Relaxed structures from a DFT study of Sn on Se's site in ZnSe (F-43m)

They can include metastable forms and reference structures, such as a clean host or a free molecule. Learned potentials proposed many of the starting structures, and made any amorphous part.

A periodic cell (Se26SnZn27, charge +1, atomic moments summing to 0.6 μB), relaxed in r2SCAN:
54
Lattice="-8.4998 0 8.4998 0 8.4998 8.4998 -8.4998 8.4998 0" pbc="T T T"
Zn -5.673 5.672 0.012
Zn -2.845 5.648 2.833
Zn -8.486 5.677 2.817
Zn -0.186 3.115 3.012
Zn -5.556 8.496 2.975
Se -4.241 4.204 4.243
Se -9.876 9.874 4.213
Se -7.065 7.051 4.264
Zn -5.648 5.651 5.643
Zn -2.828 8.418 5.66
Zn -8.449 8.476 5.682
Zn -11.335 11.313 5.666
Zn -5.626 11.297 5.704
Zn -8.505 14.149 5.674
Se -7.142 4.281 7.028
Se -4.247 7.035 7.085
Se -9.934 7.107 7.069
Se -12.796 9.89 7.128
Se -7.072 9.904 7.09
Se -9.91 12.705 7.075
Zn -5.553 3.108 8.356
Zn -8.502 5.72 8.481
Zn -11.324 8.487 8.541
Zn -5.654 8.486 8.484
Zn -8.487 11.321 8.509
Zn -2.873 11.304 8.457
Zn -11.308 14.154 8.484
Se -9.94 4.254 9.844
Se -12.743 7.064 9.936
Se -7.08 7.084 9.91
Sn -15.52 9.794 9.867
Se -9.908 9.908 9.924
Se -4.258 9.906 9.9
Se -7.083 12.743 9.913
Se -9.918 15.568 9.895
Se -12.713 12.768 9.965
Zn -5.656 5.719 11.327
Zn -8.504 8.491 11.333
Zn -2.851 8.484 11.28
Zn -5.676 11.325 11.316
Zn -11.301 11.31 11.357
Se -9.902 7.034 12.736
Se -7.092 9.91 12.734
Se -9.912 12.773 12.736
Se -12.666 9.914 12.823
Se -15.513 12.75 12.773
Se -12.74 15.608 12.757
Zn -5.708 8.493 14.147
Zn -8.53 11.315 14.12
Zn -11.333 14.174 14.154
Se -9.991 9.921 15.497
Se -12.753 12.774 15.582
Se -15.592 15.562 15.57
Zn -8.627 8.511 16.86

A periodic cell (Se63SnZn64, charge -2), relaxed in r2SCAN:
128
Lattice="-11.333 0 11.333 0 11.333 11.333 -11.333 11.333 0" pbc="T T T"
Zn -11.321 11.329 0.017
Zn -5.652 2.83 2.83
Zn -8.505 5.684 2.829
Zn -11.342 8.53 2.841
Zn -14.135 11.328 2.84
Zn -8.517 11.331 2.814
Zn -11.342 14.161 2.843
Se -4.254 4.256 4.256
Se -7.081 7.085 4.253
Se -9.916 9.871 4.293
Se -12.806 12.751 4.306
Zn -11.34 11.328 5.634
Zn -8.504 2.83 5.682
Zn -11.343 5.667 5.676
Zn -5.672 5.671 5.662
Zn -8.517 8.495 5.676
Zn -14.184 14.16 5.683
Se -7.078 4.256 7.079
Se -9.924 7.083 7.081
Se -4.25 7.087 7.083
Se -12.753 9.906 7.087
Se -7.08 9.915 7.08
Se -15.582 12.735 7.083
Se -9.919 12.746 7.071
Se -12.755 15.589 7.087
Zn -11.331 2.833 8.543
Zn -14.164 5.659 8.503
Zn -8.514 5.684 8.486
Zn -11.344 8.49 8.498
Zn -5.671 8.513 8.501
Zn -19.827 11.328 8.532
Zn -14.17 11.32 8.496
Zn -8.505 11.338 8.484
Zn -16.982 14.161 8.482
Zn -11.33 14.163 8.484
Zn -14.163 17.004 8.503
Se -9.903 4.294 9.871
Se -12.748 7.075 9.918
Se -7.076 7.088 9.909
Se -15.578 9.906 9.913
Se -9.916 9.91 9.914
Se -4.25 9.915 9.912
Se -12.753 12.748 9.913
Se -7.081 12.745 9.914
Se -18.358 12.75 9.86
Se -15.579 15.589 9.911
Se -9.919 15.583 9.913
Se -12.753 18.418 9.913
Zn -14.125 2.834 11.335
Zn -11.332 5.624 11.334
Zn -16.991 5.667 11.323
Zn -19.825 8.531 11.324
Zn -14.167 8.49 11.322
Zn -8.504 8.485 11.337
Zn -17.031 11.327 11.325
Zn -11.338 11.329 11.329
Zn -5.652 11.338 11.338
Zn -19.819 14.161 11.325
Zn -14.182 14.163 11.336
Zn -8.495 14.172 11.328
Zn -16.985 17.019 11.344
Zn -11.329 17.017 11.338
Zn -14.179 19.826 11.347
Se -15.585 7.083 12.742
Se -18.372 9.87 12.75
Se -15.595 12.746 12.747
Se -9.916 12.748 12.75
Sn -21.252 12.776 12.746
Se -18.367 15.631 12.739
Se -12.752 15.583 12.747
Se -12.797 21.201 12.75
Se -12.797 4.296 12.763
Se -9.916 7.068 12.75
Se -12.752 9.91 12.75
Se -7.081 9.91 12.75
Se -4.238 12.745 12.753
Se -7.08 15.583 12.753
Se -15.581 18.416 12.759
Se -9.916 18.428 12.75
Zn -14.181 5.685 14.153
Zn -16.99 8.494 14.15
Zn -11.329 8.485 14.162
Zn -14.182 11.338 14.161
Zn -8.496 11.329 14.171
Zn -17.041 14.167 14.166
Zn -11.338 14.171 14.171
Zn -19.833 16.959 14.166
Zn -14.175 17 14.177
Zn -16.998 19.825 14.178
Se -12.757 7.088 15.59
Se -15.585 9.915 15.587
Se -9.916 9.91 15.586
Se -18.383 12.74 15.616
Se -12.752 12.745 15.586
Se -7.08 12.748 15.587
Se -21.261 15.63 15.631
Se -15.583 15.576 15.583
Se -9.914 15.583 15.586
Se -18.416 18.409 15.584
Se -12.754 18.404 15.588
Se -15.586 21.24 15.588
Zn -14.165 8.513 16.996
Zn -11.328 11.338 17.015
Zn -16.995 11.361 17.004
Zn -19.834 14.168 16.958
Zn -14.172 14.175 17.007
Zn -22.654 17.019 17.013
Zn -17.001 16.993 16.998
Zn -19.822 19.824 17.002
Zn -14.168 19.826 17.002
Zn -16.996 22.653 17.004
Se -12.754 9.915 18.417
Se -9.913 12.745 18.429
Se -15.584 12.754 18.416
Se -18.417 15.576 18.416
Se -12.748 15.575 18.419
Se -21.241 18.417 18.419
Se -15.582 18.402 18.417
Se -18.412 21.24 18.414
Zn -14.174 11.36 19.825
Zn -16.993 14.175 19.827
Zn -19.823 17.001 19.824
Zn -22.651 19.827 19.821
Zn -16.997 19.826 19.831
Se -12.785 12.738 21.215
Se -18.411 18.404 21.245
Se -21.251 21.202 21.205
Se -15.582 15.575 21.251

A periodic cell (Se63SnZn64, atomic moments summing to 1.2 μB), relaxed in r2SCAN:
128
Lattice="-11.333 0 11.333 0 11.333 11.333 -11.333 11.333 0" pbc="T T T"
Zn -5.68 5.679 -0.001
Zn -8.501 5.676 2.832
Zn -2.857 5.684 2.839
Zn -11.324 8.528 2.828
Zn -5.65 8.481 2.842
Zn -0.126 2.942 2.943
Se -4.25 4.239 4.25
Se -7.076 7.073 4.257
Se -9.887 9.884 4.285
Se -12.777 12.722 4.277
Zn -2.847 2.833 5.681
Zn -5.665 5.66 5.667
Zn -0.005 5.68 5.686
Zn -14.165 8.502 5.663
Zn -8.489 8.477 5.687
Zn -2.831 8.485 5.665
Zn -11.309 11.312 5.671
Zn -5.614 11.304 5.718
Zn -8.479 14.16 5.685
Se -7.082 4.24 7.082
Se -9.928 7.079 7.085
Se -4.249 7.071 7.084
Se -12.75 9.913 7.085
Se -7.076 9.9 7.093
Se -15.583 12.729 7.082
Se -9.915 12.747 7.086
Se -12.75 15.573 7.085
Zn -2.885 11.305 8.447
Zn -5.652 2.833 8.484
Zn -8.493 5.686 8.473
Zn -17.003 8.502 8.501
Zn -11.334 8.501 8.5
Zn -5.667 8.485 8.502
Zn -0.008 8.484 8.484
Zn -14.162 11.328 8.505
Zn -8.494 11.332 8.497
Zn -11.329 14.165 8.504
Zn -14.166 16.995 8.499
Zn -8.5 17.01 8.51
Se -9.934 4.281 9.865
Se -12.755 7.083 9.912
Se -7.086 7.071 9.92
Se -15.584 9.913 9.918
Se -9.914 9.915 9.914
Se -4.257 9.902 9.912
Se -18.388 12.721 9.887
Se -12.748 12.745 9.919
Se -7.081 12.749 9.913
Se -15.582 15.573 9.916
Se -9.916 15.583 9.919
Se -12.754 18.408 9.912
Zn -8.402 2.94 11.194
Zn -11.338 5.676 11.328
Zn -5.649 5.678 11.329
Zn -19.837 8.528 11.343
Zn -14.167 8.502 11.332
Zn -8.5 8.5 11.331
Zn -2.844 8.487 11.327
Zn -11.332 11.332 11.334
Zn -5.666 11.334 11.325
Zn -14.163 14.166 11.337
Zn -8.499 14.168 11.331
Zn -2.859 14.166 11.312
Zn -11.332 17.007 11.335
Zn -16.998 11.313 11.359
Se -12.793 4.274 12.736
Se -15.582 7.08 12.74
Se -9.917 7.074 12.749
Se -7.082 9.915 12.745
Se -9.917 12.749 12.749
Se -4.253 12.748 12.748
Se -12.747 15.583 12.749
Se -9.916 18.423 12.749
Se -12.762 21.238 12.719
Se -18.391 9.893 12.784
Se -12.752 9.915 12.752
Sn -21.24 12.688 12.757
Se -15.582 12.748 12.751
Se -18.389 15.591 12.753
Se -7.087 15.584 12.75
Se -15.584 18.414 12.757
Zn -2.838 11.316 14.141
Zn -8.5 5.668 14.164
Zn -11.335 8.501 14.166
Zn -5.671 8.5 14.165
Zn -14.17 11.333 14.172
Zn -8.502 11.333 14.163
Zn -16.985 14.159 14.185
Zn -11.335 14.168 14.167
Zn -5.672 14.167 14.162
Zn -14.157 17.009 14.165
Zn -19.72 11.362 14.297
Se -12.746 7.071 15.58
Se -15.574 9.9 15.59
Se -9.92 9.915 15.583
Se -12.753 12.749 15.584
Se -7.086 12.746 15.58
Se -21.24 15.599 15.617
Se -15.572 15.596 15.58
Se -9.916 15.584 15.579
Se -18.415 18.409 15.583
Se -12.744 18.43 15.573
Se -15.584 21.245 15.578
Se -18.307 12.758 15.694
Zn -8.5 8.499 16.994
Zn -11.34 11.333 16.999
Zn -5.672 11.327 16.992
Zn -14.169 14.173 16.996
Zn -8.504 14.167 16.993
Zn -16.997 17.001 17.002
Zn -11.334 17.012 16.985
Se -12.754 9.902 18.408
Se -9.918 12.747 18.411
Se -15.582 12.766 18.417
Se -18.418 15.597 18.43
Se -12.753 15.6 18.396
Se -21.24 18.413 18.414
Se -15.584 18.42 18.415
Se -18.418 21.244 18.411
Zn -8.521 11.315 19.824
Zn -17.001 14.173 19.831
Zn -11.355 14.166 19.803
Zn -14.171 17.003 19.827
Se -12.861 12.77 21.136
Se -15.6 15.6 21.247
Se -21.275 21.23 21.226
Se -18.425 18.431 21.256
Zn -11.454 11.377 22.526

A periodic cell (Se63SnZn64, charge +2), relaxed in r2SCAN:
128
Lattice="-11.333 0 11.333 0 11.333 11.333 -11.333 11.333 0" pbc="T T T"
Zn -8.516 8.5 0.026
Zn -2.88 5.694 2.841
Zn -5.666 8.476 2.859
Zn -0.312 3.189 3.148
Zn -8.308 11.339 3.078
Se -4.243 4.222 4.242
Se -12.715 12.684 4.225
Se -7.08 7.05 4.255
Se -9.895 9.883 4.277
Zn -2.842 2.838 5.682
Zn -5.661 5.645 5.671
Zn -8.471 8.447 5.701
Zn -14.163 8.501 5.667
Zn -2.833 8.457 5.666
Zn -11.282 11.297 5.722
Zn -5.603 11.261 5.739
Zn -11.34 17.027 5.714
Zn -8.463 14.146 5.756
Se -7.086 4.222 7.085
Se -4.248 7.049 7.085
Se -9.929 7.064 7.086
Se -12.748 9.913 7.09
Se -7.077 9.877 7.108
Se -15.569 12.725 7.074
Se -9.907 12.737 7.112
Se -12.738 15.559 7.084
Zn -2.911 11.261 8.427
Zn -8.494 5.672 8.467
Zn -5.667 8.449 8.508
Zn -17.006 8.507 8.506
Zn -11.329 8.497 8.505
Zn -0.024 8.476 8.496
Zn -14.152 11.329 8.52
Zn -8.488 11.308 8.521
Zn -5.672 14.146 8.507
Zn -16.969 14.165 8.474
Zn -11.327 14.159 8.53
Zn -14.169 16.981 8.5
Zn -8.505 17.006 8.534
Se -9.977 4.239 9.893
Se -7.094 7.04 9.932
Se -12.761 7.082 9.912
Se -15.588 9.919 9.924
Se -9.918 9.9 9.922
Se -4.263 9.88 9.918
Se -18.416 12.692 9.918
Se -12.743 12.738 9.927
Se -7.083 12.734 9.921
Se -15.581 15.556 9.925
Se -9.912 15.573 9.928
Se -12.747 18.386 9.919
Zn -8.185 3.159 11.006
Zn -11.331 5.726 11.334
Zn -14.168 8.504 11.338
Zn -8.491 8.505 11.327
Zn -11.326 11.324 11.342
Zn -5.681 11.31 11.324
Zn -8.502 14.148 11.338
Zn -14.142 14.16 11.342
Zn -2.918 14.152 11.298
Zn -16.964 17.007 11.332
Zn -11.329 16.98 11.341
Zn -5.699 17.006 11.338
Zn -14.176 19.796 11.311
Zn -16.959 11.313 11.383
Se -12.781 4.253 12.696
Se -15.599 7.085 12.742
Se -12.75 9.904 12.75
Se -4.269 12.739 12.742
Se -7.09 15.573 12.747
Se -12.737 21.247 12.732
Se -9.918 7.092 12.751
Se -18.427 9.929 12.784
Se -7.083 9.901 12.754
Sn -21.353 12.454 12.847
Se -15.563 12.741 12.762
Se -9.916 12.735 12.752
Se -18.404 15.565 12.806
Se -12.743 15.573 12.758
Se -15.574 18.406 12.762
Se -9.915 18.405 12.753
Zn -2.878 11.304 14.119
Zn -8.503 5.725 14.164
Zn -11.342 8.51 14.174
Zn -5.668 8.501 14.165
Zn -14.154 11.312 14.179
Zn -8.506 11.325 14.16
Zn -16.931 14.14 14.206
Zn -11.331 14.148 14.166
Zn -5.689 14.16 14.161
Zn -14.144 16.994 14.169
Zn -8.502 16.981 14.166
Zn -11.318 19.81 14.163
Se -12.739 7.05 15.575
Se -15.57 9.883 15.59
Se -9.915 9.904 15.582
Se -12.752 12.736 15.584
Se -7.088 12.739 15.576
Se -21.192 15.584 15.618
Se -15.565 15.598 15.593
Se -9.921 15.572 15.577
Se -18.41 18.415 15.591
Se -12.744 18.43 15.576
Se -15.579 21.248 15.58
Se -18.29 12.776 15.724
Zn -8.503 8.504 16.997
Zn -11.347 11.313 16.983
Zn -5.678 11.331 16.983
Zn -14.17 14.143 16.995
Zn -8.503 14.162 16.975
Zn -16.993 17 17.012
Zn -11.332 16.998 16.975
Se -12.755 9.884 18.402
Se -15.589 12.749 18.417
Se -9.927 12.742 18.392
Se -12.766 15.602 18.386
Se -21.238 18.418 18.432
Se -15.587 18.432 18.419
Se -18.419 21.252 18.415
Se -18.41 15.605 18.451
Zn -11.373 14.15 19.745
Zn -8.543 11.315 19.785
Zn -14.181 17.001 19.824
Se -12.898 12.79 21.104
Se -15.617 15.607 21.244
Se -18.433 18.446 21.267
Se -21.273 21.261 21.257
Zn -11.565 11.359 22.426

A periodic cell (Se63SnZn64, charge +4), relaxed in r2SCAN:
128
Lattice="-11.333 0 11.333 0 11.333 11.333 -11.333 11.333 0" pbc="T T T"
Zn -8.483 5.656 2.848
Zn -5.64 8.483 2.858
Zn -3 5.847 3.029
Zn -8.134 10.983 3.197
Zn -0.376 3.218 3.36
Se -4.248 4.21 4.276
Se -7.071 7.074 4.26
Se -9.939 9.892 4.279
Se -12.782 12.692 4.286
Zn -5.653 5.675 5.676
Zn -14.158 8.503 5.668
Zn -8.47 8.482 5.692
Zn -2.832 8.49 5.684
Zn -11.296 11.337 5.739
Zn -5.632 11.305 5.7
Zn -8.493 14.133 5.744
Zn -14.181 14.157 5.741
Zn -11.316 17.013 5.746
Se -7.054 4.211 7.082
Se -9.934 7.087 7.083
Se -4.234 7.069 7.097
Se -12.745 9.917 7.078
Se -7.067 9.904 7.102
Se -15.571 12.712 7.094
Se -9.907 12.744 7.122
Se -12.734 15.567 7.104
Zn -8.3 5.846 8.332
Zn -2.987 11.151 8.344
Zn -16.998 8.504 8.505
Zn -11.321 8.545 8.503
Zn -5.646 8.49 8.5
Zn -14.139 11.326 8.525
Zn -8.481 11.32 8.518
Zn -16.924 14.158 8.484
Zn -11.326 14.162 8.541
Zn -5.699 14.157 8.507
Zn -14.153 16.988 8.512
Zn -8.484 16.975 8.529
Zn -11.317 19.753 8.486
Se -9.954 4.239 9.928
Se -12.775 7.118 9.888
Se -15.587 9.918 9.918
Se -9.907 9.921 9.923
Se -18.379 12.692 9.882
Se -12.736 12.737 9.929
Se -7.084 12.746 9.923
Se -15.561 15.567 9.931
Se -9.901 15.571 9.929
Se -12.733 18.394 9.932
Se -7.048 7.086 9.965
Se -4.243 9.889 9.963
Zn -0.394 10.796 10.938
Zn -7.976 3.213 10.961
Zn -11.33 5.885 11.333
Zn -14.162 8.546 11.341
Zn -8.482 8.549 11.329
Zn -11.317 11.34 11.347
Zn -5.709 11.322 11.327
Zn -14.124 14.162 11.339
Zn -8.504 14.154 11.348
Zn -3.046 14.174 11.338
Zn -16.919 17.012 11.349
Zn -11.326 16.959 11.339
Zn -5.705 17 11.343
Zn -16.926 11.338 11.367
Zn -14.177 19.753 11.35
Zn -8.499 19.765 11.37
Sn -10.895 2.405 11.772
Se -12.737 4.24 12.711
Se -15.582 7.088 12.728
Se -18.387 9.892 12.724
Se -9.895 7.133 12.77
Se -12.742 9.921 12.756
Se -7.072 9.91 12.767
Se -15.544 12.745 12.757
Se -9.903 12.737 12.761
Se -4.298 12.734 12.767
Se -18.373 15.616 12.817
Se -12.736 15.57 12.764
Se -7.087 15.58 12.754
Se -15.569 18.402 12.793
Se -9.91 18.38 12.755
Se -12.782 21.209 12.811
Zn -8.495 5.747 14.171
Zn -11.336 8.549 14.181
Zn -14.147 11.321 14.182
Zn -8.496 11.334 14.169
Zn -2.909 11.337 14.165
Zn -16.921 14.134 14.173
Zn -11.316 14.155 14.161
Zn -5.712 14.178 14.18
Zn -14.134 16.976 14.181
Zn -16.997 19.836 14.177
Zn -11.293 19.765 14.168
Se -12.7 7.086 15.615
Se -15.563 9.905 15.596
Se -9.898 9.911 15.593
Se -12.742 12.746 15.58
Se -7.075 12.739 15.59
Se -18.375 12.778 15.623
Se -21.182 15.616 15.625
Se -15.58 15.582 15.591
Se -9.911 15.58 15.578
Se -18.402 18.418 15.596
Se -12.743 18.423 15.587
Se -15.582 21.243 15.592
Zn -11.338 11.322 16.955
Zn -5.668 11.328 16.997
Zn -14.158 14.158 16.966
Zn -8.485 14.178 16.954
Zn -16.994 16.997 17.005
Zn -11.319 17.001 16.961
Zn -19.822 19.836 17
Se -12.703 9.889 18.42
Se -9.899 12.736 18.366
Se -15.575 12.769 18.423
Se -18.407 15.581 18.418
Se -12.776 15.616 18.388
Se -21.206 18.403 18.429
Se -15.592 18.433 18.405
Se -18.407 21.244 18.416
Zn -11.328 14.175 19.621
Zn -8.502 11.337 19.754
Zn -14.188 17.033 19.809
Se -15.609 15.616 21.221
Se -21.189 21.209 21.214
Se -12.729 12.798 21.27
Se -18.412 18.423 21.253

A periodic cell (Se63SnZn64, charge -1, atomic moments summing to 0.6 μB), relaxed in r2SCAN:
128
Lattice="-11.333 0 11.333 0 11.333 11.333 -11.333 11.333 0" pbc="T T T"
Zn -5.657 2.83 2.828
Zn -8.502 5.672 2.831
Zn -11.338 8.511 2.835
Zn -5.65 8.474 2.832
Zn -14.126 11.334 2.821
Zn -8.48 11.291 2.873
Se -12.713 12.78 4.218
Se -4.244 4.245 4.251
Se -7.074 7.064 4.26
Se -9.909 9.849 4.302
Zn -11.323 11.333 5.632
Zn -8.505 2.83 5.675
Zn -5.663 5.653 5.669
Zn -14.165 8.502 5.667
Zn -8.5 8.471 5.687
Zn -2.832 8.496 5.664
Zn -16.994 11.33 5.67
Zn -5.646 11.331 5.687
Zn -14.15 14.148 5.651
Se -7.082 4.245 7.088
Se -9.928 7.077 7.087
Se -4.25 7.075 7.083
Se -12.751 9.928 7.075
Se -7.077 9.901 7.088
Se -9.914 12.745 7.077
Se -15.582 12.754 7.083
Se -12.75 15.578 7.08
Zn -8.503 5.686 8.48
Zn -16.999 8.501 8.501
Zn -11.34 8.51 8.488
Zn -5.668 8.496 8.502
Zn -19.841 11.333 8.535
Zn -14.171 11.33 8.497
Zn -8.497 11.332 8.489
Zn -2.854 11.331 8.479
Zn -17.015 14.148 8.515
Zn -11.328 14.163 8.492
Zn -14.17 16.985 8.497
Zn -11.334 19.803 8.479
Se -9.949 4.313 9.861
Se -12.764 7.107 9.904
Se -7.08 7.079 9.915
Se -15.595 9.93 9.917
Se -9.914 9.914 9.914
Se -4.253 9.901 9.911
Se -12.751 12.749 9.915
Se -7.077 12.745 9.913
Se -15.587 15.577 9.917
Se -9.916 15.581 9.914
Se -12.759 18.396 9.907
Se -18.449 12.779 9.95
Zn -11.348 5.688 11.321
Zn -19.828 8.51 11.331
Zn -14.18 8.511 11.327
Zn -8.498 8.497 11.333
Zn -17.038 11.334 11.346
Zn -11.335 11.332 11.331
Zn -5.654 11.333 11.332
Zn -0.017 11.289 11.292
Zn -14.174 14.163 11.339
Zn -8.495 14.168 11.329
Zn -16.982 17.016 11.338
Zn -11.33 17.005 11.335
Zn -14.183 19.807 11.334
Zn -8.534 3.001 11.353
Se -12.794 4.304 12.726
Se -15.579 7.077 12.74
Se -7.079 9.914 12.749
Sn -21.249 12.688 12.749
Se -4.241 12.745 12.749
Se -9.916 18.413 12.75
Se -12.791 21.19 12.736
Se -9.915 7.084 12.751
Se -18.374 9.857 12.764
Se -12.752 9.914 12.752
Se -15.589 12.745 12.753
Se -9.916 12.748 12.75
Se -18.367 15.638 12.78
Se -12.752 15.581 12.75
Se -7.079 15.581 12.75
Se -15.585 18.41 12.761
Zn -11.289 3.002 14.15
Zn -14.183 5.683 14.162
Zn -11.333 8.497 14.168
Zn -14.177 11.332 14.169
Zn -8.497 11.332 14.169
Zn -17.012 14.152 14.189
Zn -11.337 14.168 14.171
Zn -19.815 17.024 14.182
Zn -14.169 16.999 14.176
Zn -16.984 19.845 14.173
Se -12.752 7.079 15.586
Se -15.579 9.901 15.589
Se -9.916 9.914 15.587
Se -18.367 12.727 15.635
Se -12.753 12.744 15.588
Se -7.08 12.749 15.585
Se -21.211 15.648 15.644
Se -15.58 15.581 15.589
Se -9.916 15.581 15.587
Se -18.397 18.442 15.599
Se -12.754 18.407 15.588
Se -15.568 21.263 15.584
Zn -11.334 11.332 17.011
Zn -19.807 14.153 16.993
Zn -14.171 14.169 17.007
Zn -22.663 17.02 17.021
Zn -16.994 17.001 17.004
Zn -11.341 16.999 17.003
Zn -19.825 19.844 17.013
Se -12.756 9.9 18.412
Se -15.582 12.748 18.417
Se -9.916 12.744 18.424
Se -18.406 15.583 18.423
Se -12.754 15.582 18.414
Se -21.236 18.41 18.414
Se -15.581 18.418 18.418
Se -18.412 21.262 18.427
Zn -16.99 14.169 19.83
Zn -11.354 14.151 19.845
Zn -19.823 16.999 19.831
Zn -14.168 17 19.831
Se -12.797 12.726 21.199
Se -15.581 15.58 21.248
Se -18.409 18.407 21.246
Se -21.255 21.18 21.196
Zn -14.147 14.151 22.649
Zn -16.994 16.998 22.658

A periodic cell (Se63SnZn64, charge +1, atomic moments summing to 0.6 μB), relaxed in r2SCAN:
128
Lattice="-11.333 0 11.333 0 11.333 11.333 -11.333 11.333 0" pbc="T T T"
Zn -8.507 8.518 0.011
Zn -2.875 5.7 2.843
Zn -11.317 8.506 2.823
Zn -5.651 8.478 2.853
Se -4.249 4.236 4.247
Se -12.713 12.735 4.218
Se -7.076 7.061 4.258
Se -9.887 9.898 4.266
Zn -2.827 2.84 5.663
Zn -5.665 5.651 5.673
Zn -0.011 5.698 5.706
Zn -14.159 8.51 5.659
Zn -8.478 8.473 5.685
Zn -2.833 8.478 5.666
Zn -11.293 11.326 5.675
Zn -5.616 11.292 5.723
Zn -8.472 14.163 5.711
Se -7.09 4.228 7.092
Se -9.925 7.076 7.084
Se -4.251 7.061 7.086
Se -12.74 9.928 7.072
Se -7.076 9.892 7.103
Se -15.571 12.74 7.073
Se -9.906 12.749 7.092
Se -12.746 15.57 7.086
Zn -2.892 11.293 8.444
Zn -8.503 5.676 8.474
Zn -17.002 8.505 8.502
Zn -11.328 8.516 8.494
Zn -5.67 8.467 8.507
Zn -0.019 8.478 8.482
Zn -14.15 11.334 8.504
Zn -8.489 11.329 8.506
Zn -16.982 14.159 8.484
Zn -11.324 14.166 8.51
Zn -5.67 14.173 8.502
Zn -14.172 16.986 8.501
Zn -8.501 17.012 8.516
Se -9.979 4.251 9.898
Se -7.094 7.05 9.93
Se -12.754 7.101 9.903
Se -15.579 9.924 9.912
Se -9.913 9.915 9.917
Se -4.263 9.894 9.913
Se -18.422 12.692 9.922
Se -12.742 12.746 9.919
Se -7.081 12.751 9.916
Se -15.59 15.561 9.926
Se -9.913 15.583 9.918
Se -12.754 18.397 9.912
Zn -8.206 3.148 11.027
Zn -11.352 5.723 11.343
Zn -14.168 8.51 11.335
Zn -8.494 8.51 11.328
Zn -2.838 8.485 11.316
Zn -11.327 11.332 11.338
Zn -5.672 11.331 11.322
Zn -14.146 14.164 11.338
Zn -8.5 14.166 11.333
Zn -2.879 14.166 11.306
Zn -16.975 17.008 11.338
Zn -11.328 16.999 11.333
Zn -5.684 17.013 11.333
Zn -16.966 11.302 11.382
Se -12.805 4.298 12.712
Se -15.59 7.089 12.74
Se -9.916 7.095 12.749
Se -12.747 9.914 12.75
Se -7.082 9.916 12.746
Se -9.915 12.747 12.749
Se -4.257 12.75 12.739
Se -7.084 15.583 12.746
Se -9.912 18.416 12.747
Se -12.74 21.252 12.721
Se -18.389 9.894 12.777
Se -15.565 12.745 12.757
Se -18.406 15.575 12.809
Se -12.743 15.583 12.75
Se -15.578 18.414 12.756
Sn -21.382 12.584 12.887
Zn -2.837 11.331 14.126
Zn -8.51 5.721 14.184
Zn -11.341 8.508 14.174
Zn -5.659 8.518 14.161
Zn -14.157 11.321 14.18
Zn -8.504 11.333 14.16
Zn -16.946 14.131 14.21
Zn -11.33 14.164 14.163
Zn -5.676 14.166 14.157
Zn -14.147 17.006 14.165
Zn -8.498 16.999 14.162
Zn -11.461 3.09 14.291
Zn -19.667 11.342 14.305
Se -12.748 7.069 15.581
Se -15.572 9.898 15.592
Se -9.916 9.914 15.58
Se -7.084 12.746 15.575
Se -12.749 12.751 15.582
Se -21.212 15.628 15.637
Se -15.568 15.603 15.585
Se -9.916 15.583 15.576
Se -18.401 18.433 15.584
Se -12.74 18.435 15.571
Se -15.566 21.262 15.57
Se -18.314 12.765 15.694
Zn -8.5 8.509 16.998
Zn -11.347 11.322 16.988
Zn -5.666 11.335 16.98
Zn -14.166 14.166 16.995
Zn -8.503 14.165 16.979
Zn -16.993 17.011 17.005
Zn -11.331 17.007 16.978
Se -12.758 9.899 18.405
Se -9.924 12.747 18.396
Se -15.586 12.762 18.417
Se -18.409 15.608 18.433
Se -12.756 15.606 18.395
Se -21.239 18.422 18.422
Se -15.579 18.435 18.412
Se -18.408 21.257 18.408
Zn -8.544 11.305 19.793
Zn -11.377 14.139 19.772
Zn -14.173 17.012 19.826
Se -12.864 12.774 21.139
Se -15.6 15.608 21.242
Se -21.27 21.228 21.219
Se -18.424 18.438 21.257
Zn -11.459 11.36 22.472
